Relaxed structures: SrMgSb

Superlattices of SrMgSb and SrMgBi were built with (001) interfaces. Each has n planes of Sb and then n of Bi, and n was varied. Indices refer to the conventional cell of the ordered crystal (I4/mmm). Each stands free: its atoms and lattice relaxed, so the two kinds of layer share one in-plane lattice. The two pure crystals are given unstrained, in the same structure.

SrMgSb (I4/mmm), relaxed in SOGGA (VASP):
{"group": "I4/mmm", "cell": {"a": 4.552, "c": 16.564}, "sites": [["Mg", "4c", 0, 0.5, 0], ["Sb", "4e", 0, 0, 0.3749], ["Sr", "4e", 0, 0, 0.169]]}

Sr2Mg2BiSb (I4mm), 1 + 1 superlattice, relaxed in PBEsol (VASP):
{"group": "I4mm", "cell": {"a": 4.607, "c": 16.76}, "sites": [["Bi", "2a", 0, 0, 0.6268], ["Mg", "4b", 0, 0.5, 0.4986], ["Sb", "2a", 0, 0, 0.3742], ["Sr", "2a", 0, 0, 0.1688], ["Sr", "2a", 0, 0, 0.8331]]}

Sr2Mg2BiSb (I4mm), 1 + 1 superlattice, relaxed in SOGGA (VASP):
{"group": "I4mm", "cell": {"a": 4.595, "c": 16.709}, "sites": [["Bi", "2a", 0, 0, 0.6264], ["Mg", "4b", 0, 0.5, 0.4985], ["Sb", "2a", 0, 0, 0.3747], ["Sr", "2a", 0, 0, 0.1693], ["Sr", "2a", 0, 0, 0.8327]]}

Sr2Mg2BiSb (P4/nmm), 2 + 2 superlattice, relaxed in PBEsol (VASP):
{"group": "P4/nmm", "origin": 2, "cell": {"a": 4.606, "c": 16.753}, "sites": [["Bi", "2c", 0.25, 0.25, 0.8752], ["Mg", "4f", 0.25, 0.75, 0.2534], ["Sb", "2c", 0.25, 0.25, 0.6229], ["Sr", "2c", 0.25, 0.25, 0.0836], ["Sr", "2c", 0.25, 0.25, 0.4196]]}

Sr2Mg2BiSb (P4/nmm), 2 + 2 superlattice, relaxed in SOGGA (VASP):
{"group": "P4/nmm", "origin": 2, "cell": {"a": 4.595, "c": 16.706}, "sites": [["Bi", "2c", 0.25, 0.25, 0.875], ["Mg", "4f", 0.25, 0.75, 0.2533], ["Sb", "2c", 0.25, 0.25, 0.6232], ["Sr", "2c", 0.25, 0.25, 0.0833], ["Sr", "2c", 0.25, 0.25, 0.4198]]}

SrMgBi (I4/mmm), relaxed in PBEsol (VASP):
{"group": "I4/mmm", "cell": {"a": 4.649, "c": 16.9}, "sites": [["Bi", "4e", 0, 0, 0.3729], ["Mg", "4c", 0, 0.5, 0], ["Sr", "4e", 0, 0, 0.167]]}

SrMgBi (I4/mmm), relaxed in SOGGA (VASP):
{"group": "I4/mmm", "cell": {"a": 4.638, "c": 16.857}, "sites": [["Bi", "4e", 0, 0, 0.3733], ["Mg", "4c", 0, 0.5, 0], ["Sr", "4e", 0, 0, 0.1674]]}
